Relaxed structures: FePdNi4

Films of FePdNi4 with (100) faces were cut to different thicknesses. Each has the bulk's composition, and bare surfaces. Indices refer to the conventional cell of the ordered crystal (C2/m). The in-plane lattice was held at the bulk's, and all atoms relaxed.

The (100) surface of FePdNi4 (C2/m), 3.8 Å film, spin-polarized, relaxed in PBEsol:
6
Lattice="3.5337 0 0 0 5.0826 0 0 0 15.5924" pbc="T T F"
Ni 0 2.619 6.633
Ni 0 4.991 6.633
Pd 1.767 1.264 7.796
Fe 1.767 3.805 7.796
Ni 0 2.619 8.959
Ni 0 4.991 8.959

The (100) surface of FePdNi4 (C2/m), 3.8 Å film, spin-polarized, relaxed in r2SCAN:
6
Lattice="3.5602 0 0 0 5.119 0 0 0 15.5924" pbc="T T F"
Ni 0 2.642 6.63
Ni 0 5.023 6.63
Pd 1.78 1.273 7.796
Fe 1.78 3.832 7.796
Ni 0 2.642 8.963
Ni 0 5.023 8.963

The (100) surface of FePdNi4 (C2/m), 7.5 Å film, spin-polarized, relaxed in PBEsol:
12
Lattice="3.5337 0 0 0 5.0826 0 0 0 19.3661" pbc="T T F"
Ni 0 2.629 6.635
Ni 0 4.986 6.641
Pd 1.767 1.268 7.749
Fe 1.767 3.803 7.819
Ni 0 5.034 9.043
Ni 0 2.559 9.089
Ni 1.767 1.298 10.323
Ni 1.767 3.774 10.277
Fe 0 2.53 11.547
Pd 0 5.064 11.617
Ni 1.767 1.347 12.725
Ni 1.767 3.704 12.731

The (100) surface of FePdNi4 (C2/m), 7.5 Å film, spin-polarized, relaxed in r2SCAN:
12
Lattice="3.5602 0 0 0 5.119 0 0 0 19.3661" pbc="T T F"
Ni 0 2.636 6.612
Ni 0 5.009 6.627
Pd 1.78 1.281 7.736
Fe 1.78 3.835 7.802
Ni 0 5.072 9.041
Ni 0 2.578 9.09
Ni 1.78 1.307 10.325
Ni 1.78 3.8 10.276
Fe 0 2.543 11.564
Pd 0 5.098 11.63
Ni 1.78 1.37 12.739
Ni 1.78 3.742 12.755

The (100) surface of FePdNi4 (C2/m), 11.3 Å film, spin-polarized, relaxed in PBEsol:
18
Lattice="3.5337 0 0 0 5.0826 0 0 0 23.1398" pbc="T T F"
Ni 0 2.631 6.644
Ni 0 4.991 6.636
Pd 1.767 1.267 7.746
Fe 1.767 3.802 7.811
Ni 0 5.031 9.044
Ni 0 2.557 9.103
Ni 1.767 1.31 10.327
Ni 1.767 3.77 10.285
Fe 0 2.528 11.57
Pd 0 5.069 11.57
Ni 1.767 3.745 12.813
Ni 1.767 1.285 12.854
Ni 0 2.498 14.037
Ni 0 0.024 14.096
Fe 1.767 1.254 15.329
Pd 1.767 3.789 15.393
Ni 0 0.064 16.504
Ni 0 2.424 16.496

The (100) surface of FePdNi4 (C2/m), 15.1 Å film, spin-polarized, relaxed in PBEsol:
24
Lattice="3.5337 0 0 0 5.0826 0 0 0 26.9135" pbc="T T F"
Ni 0 2.633 6.637
Ni 0 4.992 6.629
Pd 1.767 1.268 7.743
Fe 1.767 3.804 7.801
Ni 0 5.031 9.041
Ni 0 2.558 9.1
Ni 1.767 1.313 10.329
Ni 1.767 3.773 10.281
Fe 0 2.527 11.565
Pd 0 5.071 11.566
Ni 1.767 3.745 12.81
Ni 1.767 1.285 12.865
Ni 0 2.493 14.049
Ni 0 0.033 14.104
Fe 1.767 1.251 15.349
Pd 1.767 3.79 15.348
Ni 0 0.005 16.633
Ni 0 2.465 16.584
Ni 1.767 1.22 17.813
Ni 1.767 3.83 17.873
Fe 0 5.057 19.112
Pd 0 2.51 19.171
Ni 1.767 1.145 20.277
Ni 1.767 3.868 20.284

The (100) surface of FePdNi4 (C2/m), 15.1 Å film, spin-polarized, relaxed in r2SCAN:
24
Lattice="3.5602 0 0 0 5.119 0 0 0 26.9135" pbc="T T F"
Ni 0 2.636 6.568
Ni 0 5.017 6.58
Pd 1.78 1.288 7.694
Fe 1.78 3.839 7.75
Ni 0 5.072 9.001
Ni 0 2.575 9.068
Ni 1.78 3.799 10.248
Ni 1.78 1.317 10.299
Fe 0 2.548 11.546
Pd 0 5.11 11.549
Ni 1.78 3.779 12.806
Ni 1.78 1.295 12.868
Ni 0 2.51 14.045
Ni 0 0.026 14.108
Fe 1.78 1.257 15.367
Pd 1.78 3.814 15.365
Ni 0 2.488 16.615
Ni 0 0.006 16.666
Ni 1.78 1.23 17.846
Ni 1.78 3.852 17.912
Pd 0 2.517 19.22
Fe 0 5.085 19.164
Ni 1.78 1.169 20.346
Ni 1.78 3.907 20.334
